Relaxed structures: Hg3Zn3Se2Te4

In Hg3Zn3Se2Te4, one Hg atom in 6 (site 2 of 3) was replaced by Cu, Ga or Au. All runs used one cell of 24 atoms, in which the atoms and the lattice relaxed.

Hg3Zn3Se2Te4 (Pmm2), relaxed in vdW-DF3-opt1 (Quantum ESPRESSO):
{"group": "Pmm2", "cell": {"a": 4.351, "b": 4.375, "c": 18.606}, "sites": [["Hg", "1a", 0, 0, 0.3607], ["Hg", "1d", 0.5, 0.5, 0.1707], ["Hg", "1d", 0.5, 0.5, 0.8195], ["Se", "1b", 0, 0.5, 0.444], ["Se", "1c", 0.5, 0, 0.5768], ["Te", "1b", 0, 0.5, 0.0745], ["Te", "1b", 0, 0.5, 0.7241], ["Te", "1c", 0.5, 0, 0.2652], ["Te", "1c", 0.5, 0, 0.9145], ["Zn", "1a", 0, 0, 0.645], ["Zn", "1a", 0, 0, 0.9948], ["Zn", "1d", 0.5, 0.5, 0.5102]]}

Cu substituting for Hg (site 2 of 3) in Hg3Zn3Se2Te4 (Pmm2), 1 in 6, relaxed in r2SCAN (our DFT code):
24
Lattice="-4.3285 4.2719 0 4.3285 4.2719 0 0 -4.2719 -18.6813" pbc="T T T"
Zn 0 4.272 -18.673
Zn 0 0 -18.624
Te 0 -2.147 -17.114
Te 0 2.147 -17.114
Hg -2.164 2.136 -15.309
Hg 2.164 2.136 -15.309
Te -2.156 0 -13.504
Te 2.156 0 -13.504
Zn 0 0 -11.968
Zn 0 4.272 -12.003
Se 0 -2.153 -10.685
Se 0 2.153 -10.685
Zn -2.164 2.136 -9.387
Zn 2.164 2.136 -9.387
Se -2.3 4.272 -8.108
Se 2.3 4.272 -8.108
Cu 0 0 -6.783
Hg 0 4.272 -6.733
Te 0 1.949 -5.104
Te 0 6.595 -5.104
Hg -2.164 2.136 -3.339
Hg 2.164 2.136 -3.339
Te -2.144 4.272 -1.487
Te 2.144 4.272 -1.487

Cu substituting for Hg (site 2 of 3) in Hg3Zn3Se2Te4 (Pmm2), 1 in 6, relaxed in PBEsol (our DFT code):
24
Lattice="-4.3002 4.2374 0 4.3002 4.2374 0 0 -4.2374 -18.5025" pbc="T T T"
Zn 0 0 -18.447
Te 0 -2.132 -16.949
Te 0 2.132 -16.949
Hg -2.15 2.119 -15.169
Hg 2.15 2.119 -15.169
Te -2.141 0 -13.381
Te 2.141 0 -13.381
Zn 0 0 -11.857
Zn 0 4.237 -11.893
Se 0 -2.135 -10.582
Se 0 2.135 -10.582
Zn -2.15 2.119 -9.292
Zn 2.15 2.119 -9.292
Se -2.284 4.237 -8.014
Se 2.284 4.237 -8.014
Cu 0 0 -6.729
Hg 0 4.237 -6.644
Te 0 1.921 -5.053
Te 0 6.554 -5.053
Hg -2.15 2.119 -3.313
Hg 2.15 2.119 -3.313
Te -2.126 4.237 -1.478
Te 2.126 4.237 -1.478
Zn 0 0 -0.003

Cu substituting for Hg (site 2 of 3) in Hg3Zn3Se2Te4 (Pmm2), 1 in 6, relaxed in vdW-DF3-opt1 (Quantum ESPRESSO):
24
Lattice="-4.3106 4.2502 0 4.3106 4.2502 0 0 -4.2502 -18.6664" pbc="T T T"
Zn 0 0 -18.598
Te 0 -2.142 -17.1
Te 0 2.142 -17.1
Hg -2.155 2.125 -15.293
Hg 2.155 2.125 -15.293
Te -2.144 0 -13.479
Te 2.144 0 -13.479
Zn 0 4.25 -11.987
Zn 0 0 -11.945
Se 0 -2.143 -10.671
Se 0 2.143 -10.671
Zn -2.155 2.125 -9.381
Zn 2.155 2.125 -9.381
Se -2.292 4.25 -8.104
Se 2.292 4.25 -8.104
Cu 0 0 -6.82
Hg 0 4.25 -6.722
Te 0 1.92 -5.111
Te 0 6.581 -5.111
Hg -2.155 2.125 -3.341
Hg 2.155 2.125 -3.341
Te -2.128 4.25 -1.48
Te 2.128 4.25 -1.48
Zn 0 0 -0.004

Cu substituting for Hg (site 2 of 3) in Hg3Zn3Se2Te4 (Pmm2), 1 in 6, relaxed in HSE06 (our DFT code):
24
Lattice="-4.3336 4.2967 0 4.3336 4.2967 0 0 -4.2967 -18.7037" pbc="T T T"
Zn 0 0 -18.651
Zn 0 4.297 -18.69
Te 0 -2.157 -17.131
Te 0 2.157 -17.131
Hg -2.167 2.148 -15.335
Hg 2.167 2.148 -15.335
Te -2.161 0 -13.556
Te 2.161 0 -13.556
Zn 0 0 -12.004
Zn 0 4.297 -12.026
Se 0 -2.16 -10.712
Se 0 2.16 -10.712
Zn -2.167 2.148 -9.387
Zn 2.167 2.148 -9.387
Se -2.282 4.297 -8.102
Se 2.282 4.297 -8.102
Cu 0 0 -6.771
Hg 0 4.297 -6.718
Te 0 1.983 -5.086
Te 0 6.611 -5.086
Hg -2.167 2.148 -3.332
Hg 2.167 2.148 -3.332
Te -2.151 4.297 -1.505
Te 2.151 4.297 -1.505

Ga substituting for Hg (site 2 of 3) in Hg3Zn3Se2Te4 (Pmm2), 1 in 6, relaxed in r2SCAN (our DFT code):
24
Lattice="-4.3784 4.3706 0 4.3784 4.3706 0 0 -4.3706 -18.5682" pbc="T T T"
Zn 0 0 -18.469
Zn 0 4.371 -18.508
Te 0 -2.196 -16.998
Te 0 2.196 -16.998
Hg -2.189 2.185 -15.214
Hg 2.189 2.185 -15.214
Te -2.18 0 -13.427
Te 2.18 0 -13.427
Zn 0 4.371 -11.971
Zn 0 0 -11.936
Se 0 -2.207 -10.658
Se 0 2.207 -10.658
Zn -2.189 2.185 -9.428
Zn 2.189 2.185 -9.428
Se -2.277 4.371 -8.147
Se 2.277 4.371 -8.147
Ga 0 0 -6.767
Hg 0 4.371 -6.634
Te 0 2.058 -5.045
Te 0 6.683 -5.045
Hg -2.189 2.185 -3.208
Hg 2.189 2.185 -3.208
Te -2.173 4.371 -1.426
Te 2.173 4.371 -1.426

Ga substituting for Hg (site 2 of 3) in Hg3Zn3Se2Te4 (Pmm2), 1 in 6, relaxed in PBEsol (our DFT code):
24
Lattice="-4.3488 4.3389 0 4.3488 4.3389 0 0 -4.3389 -18.3907" pbc="T T T"
Zn 0 0 -18.294
Zn 0 4.339 -18.335
Te 0 -2.18 -16.837
Te 0 2.18 -16.837
Hg -2.174 2.169 -15.074
Hg 2.174 2.169 -15.074
Te -2.165 0 -13.31
Te 2.165 0 -13.31
Zn 0 4.339 -11.863
Zn 0 0 -11.829
Se 0 -2.188 -10.563
Se 0 2.188 -10.563
Zn -2.174 2.169 -9.34
Zn 2.174 2.169 -9.34
Se -2.244 4.339 -8.064
Se 2.244 4.339 -8.064
Ga 0 0 -6.687
Hg 0 4.339 -6.571
Te 0 2.057 -4.972
Te 0 6.621 -4.972
Hg -2.174 2.169 -3.174
Hg 2.174 2.169 -3.174
Te -2.158 4.339 -1.416
Te 2.158 4.339 -1.416

Ga substituting for Hg (site 2 of 3) in Hg3Zn3Se2Te4 (Pmm2), 1 in 6, relaxed in vdW-DF3-opt1 (Quantum ESPRESSO):
24
Lattice="-4.3646 4.3549 0 4.3646 4.3549 0 0 -4.3549 -18.5187" pbc="T T T"
Zn 0 4.355 -18.463
Zn 0 0 -18.415
Te 0 -2.19 -16.956
Te 0 2.19 -16.956
Hg -2.182 2.177 -15.169
Hg 2.182 2.177 -15.169
Te -2.172 0 -13.383
Te 2.172 0 -13.383
Zn 0 0 -11.894
Zn 0 4.355 -11.935
Se 0 -2.198 -10.631
Se 0 2.198 -10.631
Zn -2.182 2.177 -9.409
Zn 2.182 2.177 -9.409
Se -2.255 4.355 -8.136
Se 2.255 4.355 -8.136
Ga 0 0 -6.754
Hg 0 4.355 -6.629
Te 0 2.055 -5.023
Te 0 6.655 -5.023
Hg -2.182 2.177 -3.201
Hg 2.182 2.177 -3.201
Te -2.164 4.355 -1.419
Te 2.164 4.355 -1.419

Ga substituting for Hg (site 2 of 3) in Hg3Zn3Se2Te4 (Pmm2), 1 in 6, relaxed in HSE06 (our DFT code):
24
Lattice="-4.4108 4.3716 0 4.4108 4.3716 0 0 -4.3716 -18.5973" pbc="T T T"
Zn 0 0 -18.506
Zn 0 4.372 -18.542
Te 0 -2.194 -17.007
Te 0 2.194 -17.007
Hg -2.205 2.186 -15.257
Hg 2.205 2.186 -15.257
Te -2.199 0 -13.481
Te 2.199 0 -13.481
Zn 0 0 -11.987
Zn 0 4.372 -12.012
Se 0 -2.204 -10.685
Se 0 2.204 -10.685
Zn -2.205 2.186 -9.437
Zn 2.205 2.186 -9.437
Se -2.293 4.372 -8.118
Se 2.293 4.372 -8.118
Ga 0 0 -6.751
Hg 0 4.372 -6.65
Te 0 2.067 -5.025
Te 0 6.676 -5.025
Hg -2.205 2.186 -3.216
Hg 2.205 2.186 -3.216
Te -2.19 4.372 -1.433
Te 2.19 4.372 -1.433

Au substituting for Hg (site 2 of 3) in Hg3Zn3Se2Te4 (Pmm2), 1 in 6, relaxed in r2SCAN (our DFT code):
24
Lattice="-4.3511 4.2872 0 4.3511 4.2872 0 0 -4.2872 -18.8363" pbc="T T T"
Zn 0 0 -18.75
Zn 0 4.287 -18.766
Te 0 -2.147 -17.231
Te 0 2.147 -17.231
Hg -2.176 2.144 -15.439
Hg 2.176 2.144 -15.439
Te -2.175 0 -13.638
Te 2.175 0 -13.638
Zn 0 0 -12.132
Zn 0 4.287 -12.136
Se 0 -2.145 -10.835
Se 0 2.145 -10.835
Zn -2.176 2.144 -9.555
Zn 2.176 2.144 -9.555
Se -2.225 4.287 -8.285
Se 2.225 4.287 -8.285
Au 0 0 -6.794
Hg 0 4.287 -6.821
Te 0 2.065 -5.045
Te 0 6.51 -5.045
Hg -2.176 2.144 -3.274
Hg 2.176 2.144 -3.274
Te -2.169 4.287 -1.434
Te 2.169 4.287 -1.434

Au substituting for Hg (site 2 of 3) in Hg3Zn3Se2Te4 (Pmm2), 1 in 6, relaxed in PBEsol (our DFT code):
24
Lattice="-4.3192 4.2557 0 4.3192 4.2557 0 0 -4.2557 -18.6589" pbc="T T T"
Zn 0 0 -18.574
Zn 0 4.256 -18.596
Te 0 -2.133 -17.067
Te 0 2.133 -17.067
Hg -2.16 2.128 -15.298
Hg 2.16 2.128 -15.298
Te -2.159 0 -13.517
Te 2.159 0 -13.517
Zn 0 0 -12.023
Zn 0 4.256 -12.025
Se 0 -2.129 -10.733
Se 0 2.129 -10.733
Zn -2.16 2.128 -9.462
Zn 2.16 2.128 -9.462
Se -2.205 4.256 -8.192
Se 2.205 4.256 -8.192
Au 0 0 -6.753
Hg 0 4.256 -6.727
Te 0 2.036 -4.996
Te 0 6.475 -4.996
Hg -2.16 2.128 -3.244
Hg 2.16 2.128 -3.244
Te -2.151 4.256 -1.425
Te 2.151 4.256 -1.425

Au substituting for Hg (site 2 of 3) in Hg3Zn3Se2Te4 (Pmm2), 1 in 6, relaxed in vdW-DF3-opt1 (Quantum ESPRESSO):
24
Lattice="-4.3378 4.2691 0 4.3378 4.2691 0 0 -4.2691 -18.8122" pbc="T T T"
Zn 0 0 -18.719
Zn 0 4.269 -18.746
Te 0 -2.141 -17.206
Te 0 2.141 -17.206
Hg -2.169 2.135 -15.415
Hg 2.169 2.135 -15.415
Te -2.168 0 -13.607
Te 2.168 0 -13.607
Zn 0 0 -12.11
Zn 0 4.269 -12.111
Se 0 -2.134 -10.817
Se 0 2.134 -10.817
Zn -2.169 2.135 -9.548
Zn 2.169 2.135 -9.548
Se -2.202 4.269 -8.28
Se 2.202 4.269 -8.28
Au 0 0 -6.868
Hg 0 4.269 -6.781
Te 0 2.029 -5.045
Te 0 6.509 -5.045
Hg -2.169 2.135 -3.271
Hg 2.169 2.135 -3.271
Te -2.158 4.269 -1.423
Te 2.158 4.269 -1.423
